Computed properties of YTlTeS (C2/m)

This crystal was modelled from YTlTe2 (R-3m) by replacing 50% of the Te by S in an ordered pattern.

Method
We optimised the atoms and lattice with plane-wave PBEsol in VASP, keeping the symmetry. We then ran the hybrid PBE0@PBE (GPAW) on the result.

Computing times, on virtual CPUs of a shared Intel Xeon server
Method | k-points | One run
PBEsol (VASP) | 6×4×6 | not given
r2SCAN (VASP) | 6×4×6 | not given
PBE0@PBE (GPAW) | 3×2×3 | 3.5 min on 2 CPUs
One run is the wall time to compute the 8-atom cell from scratch, at fixed geometry with those k-points, plus any analysis of its bands, orbitals and charges, which differs between methods.

Spin-orbit coupling is left out of the properties listed below, though the crystal holds Te and Tl. The formation energy's elemental references include the S8 molecule. The thermal expansion is from quasi-harmonic theory to first order, for the perfect crystal. Against 85 measured crystals, PBEsol's mean coefficient was typically 8% off in insulators and 12% in metals, mostly too low, and one time in ten a quarter off or more. The phonons were computed in supercells, with k-meshes of their own. The learned potential's expansion is only a rough guide: typically 10% off PBEsol's, and at times a third or more.

Structure
{"space_group": "C2/m (No. 12)", "abc_angstrom": [15.606, 4.145, 7.1], "angles": [90, 97.68, 90], "sites": [["Y", "2c", 0, 0, 0.5], ["Y", "2b", 0, 0.5, 0], ["S", "4i", 0.0858, 0, 0.8553], ["Te", "4i", 0.6248, 0, 0.3739], ["Tl", "4i", 0.2636, 0, 0.2061]]}

Properties
Property | Method and value
Band gap (eV) | PBEsol gives 1.29, PBE0@PBE gives 2.75
Formation energy (eV/atom) | PBEsol gives −1.265
Volume per atom (Å³) | PBEsol gives 28.45
Mean linear thermal expansion coefficient at 300 K (10⁻⁶/K) | PBEsol gives 18.3

In PBEsol the gap is indirect; the valence edge is mainly Te p; the conduction edge is mainly Y d.

Stability
At 0 K, PBEsol finds no imaginary vibration at the zone centre. Its PBEsol energy of mixing from YTlTe2 and YTlS2 in the R-3m structure is +7 meV/atom.